Relaxed structures: Ti6O

A uniaxial stress strained Ti6O along [11-20]. Positive strain is tensile. The atoms and the rest of the lattice relaxed, so that the only stress is the imposed one.

Ti6O (P-31m), relaxed in mBEEF (VASP):
{"group": "P-31m", "cell": {"a": 5.088, "c": 4.733}, "sites": [["O", "1a", 0, 0, 0], ["Ti", "6k", 0, 0.3312, 0.263]]}

Ti6O (P-31m), relaxed in HISS (our DFT code):
{"group": "P-31m", "cell": {"a": 5.065, "c": 4.7}, "sites": [["O", "1a", 0, 0, 0], ["Ti", "6k", 0, 0.3298, 0.2641]]}

Ti6O (P-31m), -2% uniaxial strain along [11-20], relaxed in r2SCAN (our DFT code):
{"group": "C2/m", "cell": {"a": 5.002, "b": 8.925, "c": 4.741, "beta": 90.49}, "sites": [["O", "2a", 0, 0, 0], ["Ti", "4i", 0.1736, 0.5, 0.2642], ["Ti", "8j", 0.1719, 0.1645, 0.2588]]}

Ti6O (P-31m), -2% uniaxial strain along [11-20], relaxed in PBEsol (our DFT code):
{"group": "C2/m", "cell": {"a": 4.951, "b": 8.833, "c": 4.707, "beta": 90.58}, "sites": [["O", "2a", 0, 0, 0], ["Ti", "4i", 0.173, 0.5, 0.2636], ["Ti", "8j", 0.1723, 0.165, 0.2579]]}

Ti6O (P-31m), -2% uniaxial strain along [11-20], relaxed in HISS (our DFT code):
{"group": "C2/m", "cell": {"a": 4.964, "b": 8.852, "c": 4.711, "beta": 90.3}, "sites": [["O", "2a", 0, 0, 0], ["Ti", "4i", 0.1737, 0.5, 0.2677], ["Ti", "8j", 0.1709, 0.1644, 0.2625]]}

Ti6O (P-31m), -2% uniaxial strain along [11-20], relaxed in HSE06 (our DFT code):
{"group": "C2/m", "cell": {"a": 4.978, "b": 8.874, "c": 4.724, "beta": 90.37}, "sites": [["O", "2a", 0, 0, 0], ["Ti", "4i", 0.1734, 0.5, 0.266], ["Ti", "8j", 0.1709, 0.1644, 0.2613]]}

Ti6O (P-31m), -1% uniaxial strain along [11-20], relaxed in r2SCAN (our DFT code):
{"group": "C2/m", "cell": {"a": 5.053, "b": 8.882, "c": 4.733, "beta": 90.24}, "sites": [["O", "2a", 0, 0, 0], ["Ti", "4i", 0.1715, 0.5, 0.2622], ["Ti", "8j", 0.1686, 0.1649, 0.2596]]}

Ti6O (P-31m), -1% uniaxial strain along [11-20], relaxed in PBEsol (our DFT code):
{"group": "C2/m", "cell": {"a": 5.001, "b": 8.791, "c": 4.699, "beta": 90.28}, "sites": [["O", "2a", 0, 0, 0], ["Ti", "4i", 0.1707, 0.5, 0.2615], ["Ti", "8j", 0.169, 0.1654, 0.2587]]}

Ti6O (P-31m), -1% uniaxial strain along [11-20], relaxed in HISS (our DFT code):
{"group": "C2/m", "cell": {"a": 5.015, "b": 8.807, "c": 4.706, "beta": 90.12}, "sites": [["O", "2a", 0, 0, 0], ["Ti", "4i", 0.1716, 0.5, 0.2655], ["Ti", "8j", 0.1674, 0.1647, 0.2635]]}

Ti6O (P-31m), -1% uniaxial strain along [11-20], relaxed in HSE06 (our DFT code):
{"group": "C2/m", "cell": {"a": 5.029, "b": 8.834, "c": 4.718, "beta": 90.18}, "sites": [["O", "2a", 0, 0, 0], ["Ti", "4i", 0.1715, 0.5, 0.2641], ["Ti", "8j", 0.1679, 0.1647, 0.262]]}

Ti6O (P-31m), +1% uniaxial strain along [11-20], relaxed in r2SCAN (our DFT code):
{"group": "C2/m", "cell": {"a": 5.155, "b": 8.798, "c": 4.719, "beta": 90.21}, "sites": [["O", "2a", 0, 0, 0], ["Ti", "4i", 0.1678, 0.5, 0.7415], ["Ti", "8j", 0.1621, 0.1656, 0.7391]]}

Ti6O (P-31m), +1% uniaxial strain along [11-20], relaxed in PBEsol (our DFT code):
{"group": "C2/m", "cell": {"a": 5.102, "b": 8.712, "c": 4.682, "beta": 90.24}, "sites": [["O", "2a", 0, 0, 0], ["Ti", "4i", 0.1669, 0.5, 0.7423], ["Ti", "8j", 0.1626, 0.166, 0.7399]]}

Ti6O (P-31m), +1% uniaxial strain along [11-20], relaxed in HISS (our DFT code):
{"group": "C2/m", "cell": {"a": 5.116, "b": 8.738, "c": 4.693, "beta": 90.11}, "sites": [["O", "2a", 0, 0, 0], ["Ti", "4i", 0.1688, 0.5, 0.7373], ["Ti", "8j", 0.1624, 0.1652, 0.7355]]}

Ti6O (P-31m), +1% uniaxial strain along [11-20], relaxed in HSE06 (our DFT code):
{"group": "C2/m", "cell": {"a": 5.13, "b": 8.763, "c": 4.705, "beta": 90.15}, "sites": [["O", "2a", 0, 0, 0], ["Ti", "4i", 0.1686, 0.5, 0.7387], ["Ti", "8j", 0.1623, 0.1653, 0.737]]}

Ti6O (P-31m), +2% uniaxial strain along [11-20], relaxed in r2SCAN (our DFT code):
{"group": "C2/m", "cell": {"a": 5.206, "b": 8.761, "c": 4.712, "beta": 90.38}, "sites": [["O", "2a", 0, 0, 0], ["Ti", "4i", 0.1664, 0.5, 0.743], ["Ti", "8j", 0.1593, 0.1659, 0.7385]]}

Ti6O (P-31m), +2% uniaxial strain along [11-20], relaxed in PBEsol (our DFT code):
{"group": "C2/m", "cell": {"a": 5.153, "b": 8.678, "c": 4.674, "beta": 90.45}, "sites": [["O", "2a", 0, 0, 0], ["Ti", "4i", 0.1656, 0.5, 0.7438], ["Ti", "8j", 0.1599, 0.1662, 0.7394]]}

Ti6O (P-31m), +2% uniaxial strain along [11-20], relaxed in mBEEF (VASP):
{"group": "C2/m", "cell": {"a": 5.19, "b": 8.742, "c": 4.717, "beta": 90.3}, "sites": [["O", "2a", 0, 0, 0], ["Ti", "4i", 0.1658, 0.5, 0.741], ["Ti", "8j", 0.1607, 0.1661, 0.7356]]}

Ti6O (P-31m), +2% uniaxial strain along [11-20], relaxed in HISS (our DFT code):
{"group": "C2/m", "cell": {"a": 5.167, "b": 8.705, "c": 4.686, "beta": 90.21}, "sites": [["O", "2a", 0, 0, 0], ["Ti", "4i", 0.1675, 0.5, 0.7385], ["Ti", "8j", 0.1599, 0.1655, 0.7351]]}

Ti6O (P-31m), +2% uniaxial strain along [11-20], relaxed in HSE06 (our DFT code):
{"group": "C2/m", "cell": {"a": 5.181, "b": 8.731, "c": 4.697, "beta": 90.28}, "sites": [["O", "2a", 0, 0, 0], ["Ti", "4i", 0.1674, 0.5, 0.7399], ["Ti", "8j", 0.1599, 0.1656, 0.7366]]}

Ti6O (P-31m), +2% uniaxial strain along [11-20], relaxed in LDA (SIESTA):
{"group": "C2/m", "cell": {"a": 5.109, "b": 8.582, "c": 4.632, "beta": 90.6}, "sites": [["O", "2a", 0, 0, 0], ["Ti", "4i", 0.164, 0.5, 0.7444], ["Ti", "8j", 0.1588, 0.1668, 0.739]]}

Ti6O (P-31m), +2% uniaxial strain along [11-20], other dimensions held, relaxed in r2SCAN (our DFT code):
{"group": "C2/m", "cell": {"a": 5.206, "b": 8.84, "c": 4.726, "beta": 90.0}, "sites": [["O", "2a", 0, 0, 0], ["Ti", "4i", 0.168, 0.5, 0.2576], ["Ti", "8j", 0.1611, 0.1655, 0.261]]}

Ti6O (P-31m), +2% uniaxial strain along [11-20], other dimensions held, relaxed in PBEsol (our DFT code):
{"group": "C2/m", "cell": {"a": 5.153, "b": 8.75, "c": 4.69, "beta": 90.0}, "sites": [["O", "2a", 0, 0, 0], ["Ti", "4i", 0.1674, 0.5, 0.2568], ["Ti", "8j", 0.1616, 0.1659, 0.2602]]}

Ti6O (P-31m), +2% uniaxial strain along [11-20], other dimensions held, relaxed in HISS (our DFT code):
{"group": "C2/m", "cell": {"a": 5.167, "b": 8.773, "c": 4.699, "beta": 90.0}, "sites": [["O", "2a", 0, 0, 0], ["Ti", "4i", 0.1687, 0.5, 0.2621], ["Ti", "8j", 0.1612, 0.1651, 0.2647]]}

Ti6O (P-31m), +2% uniaxial strain along [11-20], other dimensions held, relaxed in HSE06 (our DFT code):
{"group": "C2/m", "cell": {"a": 5.181, "b": 8.798, "c": 4.711, "beta": 90.0}, "sites": [["O", "2a", 0, 0, 0], ["Ti", "4i", 0.1687, 0.5, 0.2607], ["Ti", "8j", 0.1611, 0.1653, 0.2632]]}
